Cubic Sr2NiSbO6 from first principles

This crystal was derived from Ba2NiSbO6 (Fm-3m) by replacing Ba by Sr.

How was it computed?
The geometry is from r2SCAN (VASP, 520 eV cutoff) under symmetry constraints. Values from PBEsol (VASP) and the machine-learned potential PET-OMAD-S follow a separate relaxation.

Computing times, on virtual CPUs of a shared Intel Xeon server
Method | k-points | One run
r2SCAN (VASP) | 7×7×7 | not given
PBEsol (VASP) | 7×7×7 | not given
TM (VASP) | 7×7×7 | not given
SCAN (VASP) | 7×7×7 | not given
PET-OMAD-S | n/a | under 1 s on 1 CPU
PBEsol+DMFT (w2dynamics) | 12×12×12 | 7.8 min on 8 CPUs
One run is the wall time to compute the 10-atom cell from scratch, at fixed geometry with those k-points, plus any analysis of its bands, orbitals and charges, which differs between methods. DMFT's k-points and times are for primitive cells, which can have fewer atoms, and one run covers its bands and all the iterations of its loop.

A machine-learned potential finds that this structure, once disturbed, distorts and gains at least 15 meV per atom. The properties listed below are for a state with no moment on Ni. The density of states is a broadened average over interpolated bands, and can be 20% or more from the value at the Fermi level itself.

Where are the atoms?
The crystal is cubic (Fm-3m). Its primitive cell in POSCAR format:
Sr2NiSbO6
1.0
0 3.9148 3.9148
3.9148 0 3.9148
3.9148 3.9148 0
O Ni Sb Sr
6 1 1 2
Direct
0.753 0.247 0.247
0.247 0.753 0.753
0.247 0.753 0.247
0.753 0.247 0.753
0.247 0.247 0.753
0.753 0.753 0.247
0 0 0
0.5 0.5 0.5
0.25 0.25 0.25
0.75 0.75 0.75

What does the calculation predict?
Formation energy (eV/atom): r2SCAN gives −2.175, PBEsol gives −2.001
Volume per atom (Å³): r2SCAN gives 12.00, PBEsol gives 11.93, PET-OMAD-S gives 11.96
Bulk modulus (GPa): r2SCAN gives 168, PBEsol gives 163, PET-OMAD-S gives 154
Density of states within 0.4 eV of E_F (states/eV per atom): r2SCAN gives 0.16, PBEsol gives 0.23
Shear modulus (GPa): r2SCAN gives 102, PBEsol gives 95, PET-OMAD-S gives 86

It has no band gap in r2SCAN, and the states at the Fermi level are mainly Ni d and O p. The hybrid HSE06 in the program VASP has no result, as it failed a test of convergence. Dynamical mean-field theory (PBEsol+DMFT in w2dynamics; U = 8.9 eV and J = 0.93 eV on Ni d; a static U of 8 eV on O p and 2 eV on Sb p) describes the paramagnet at 600 K. Such results depend on U and J, and some true Mott insulators stay metals. The paramagnet is a metal whose quasiparticles are damped, so its mass enhancement is rough. It has a mass enhancement of 2.3 and no large unscreened d moment.

What is known of its stability?
At 0 K, PBEsol finds it unstable, with imaginary vibration at the zone centre (down to 113i cm⁻¹).